Relaxed structures: Sc4InAl3N8

One point defect at a time was put into Sc4InAl3N8: N vacancy (next to 4 Al and 2 Sc); H interstitial. The perfect cell has 48 atoms. Its lattice was held, and the atoms relaxed.

A neutral N vacancy (next to 4 Al and 2 Sc) in Sc4InAl3N8 (C2/m), 48-atom cell, relaxed in PBE:
47
Lattice="6.8408 -4.6172 0.0001 -6.8408 -4.6172 -0.0001 -0.4103 4.6172 -8.0456" pbc="T T T"
N 1.778 -1.538 -7.509
N -5.057 0 -7.511
N 1.778 1.538 -7.509
Sc -2.941 -3.087 -6.986
Sc 3.899 -1.53 -6.986
Sc -2.933 0 -6.968
N -0.812 -3.085 -6.333
N -0.812 3.085 -6.333
N -0.833 0 -6.241
Sc 1.378 -3.076 -5.943
Sc -5.463 -1.541 -5.943
Sc 1.373 0 -5.923
N 3.587 -3.083 -5.371
N -3.253 -1.534 -5.371
N 3.583 0 -5.383
Al -1.188 -4.617 -4.983
Al -1.167 -1.601 -5.026
Al -1.167 1.601 -5.026
N 1.059 -4.617 -4.401
N 1.032 -1.539 -4.405
N 1.032 1.539 -4.405
Al 3.113 -4.617 -4.031
Al -3.607 -3.068 -4.022
Al 3.234 -1.549 -4.022
N -1.447 -6.166 -3.64
N -1.447 -3.068 -3.64
Al 0.753 -6.167 -3.077
Al 0.753 -3.067 -3.077
Al 0.87 0 -3.061
N -3.976 -4.617 -2.66
N 2.858 -3.072 -2.657
N -3.983 -1.545 -2.657
Sc -1.788 -4.617 -2.106
Sc 5.047 -3.042 -2.082
Sc -1.794 -1.575 -2.082
N 0.395 -7.707 -1.737
N 0.398 -4.617 -1.72
N 0.395 -1.527 -1.737
Sc 2.528 -4.617 -1.079
Sc -4.321 -3.077 -1.056
Sc 2.52 -1.54 -1.056
N -2.189 -6.16 -0.535
N 4.647 -4.617 -0.545
N -2.189 -3.074 -0.535
In 0.006 -6.152 -0.005
In 0.006 -3.082 -0.005
In -0.002 0 -0.014

A neutral H interstitial in Sc4InAl3N8 (C2/m), 48-atom cell, relaxed in PBE:
49
Lattice="6.8408 -4.6172 0.0001 -6.8408 -4.6172 -0.0001 -0.4103 4.6172 -8.0456" pbc="T T T"
In -0.403 -4.585 -8.022
In -0.405 -1.504 -8.027
In -0.409 1.561 -8.023
N 1.78 -1.514 -7.494
N -5.049 0.03 -7.489
N 1.781 1.569 -7.496
Sc -2.939 -3.036 -6.989
Sc 3.899 -1.527 -6.992
Sc -2.923 0.028 -6.94
N -0.82 -3.072 -6.296
N -0.806 0.026 -6.301
N -0.823 3.122 -6.301
Sc 1.384 -3.03 -5.943
Sc -5.461 -1.541 -5.948
Sc 1.372 0.025 -5.912
N 3.566 -3.055 -5.368
N -3.277 -1.505 -5.368
N 3.532 0.027 -5.398
Al -1.406 -4.598 -5.05
Al -1.175 -1.526 -4.951
Al -1.176 1.579 -4.952
N 1.175 -4.615 -4.385
N 1.053 -1.518 -4.372
N 1.053 1.566 -4.379
Al 3.285 -4.585 -3.985
Al -3.616 -3.044 -4.003
Al 3.228 -1.514 -4.002
H 0.258 -4.5 -3.92
N -1.496 -6.114 -3.656
N -1.491 -3.064 -3.656
N -1.467 0.03 -3.624
Al 0.895 -6.234 -2.986
Al 0.799 0.036 -3.047
Al 0.907 -2.903 -2.945
N -3.98 -4.586 -2.642
N 2.879 -3.028 -2.623
N -3.96 -1.525 -2.626
Sc -1.75 -4.584 -2.125
Sc 5.07 -3.04 -2.097
Sc -1.776 -1.513 -2.097
N 0.443 -4.575 -1.759
N 0.421 -7.668 -1.696
N 0.422 -1.488 -1.684
Sc 2.541 -4.587 -1.041
Sc -4.282 -3.068 -1.034
Sc 2.567 -1.481 -1.025
N -2.168 -6.122 -0.518
N 4.655 -4.587 -0.524
N -2.172 -3.051 -0.52
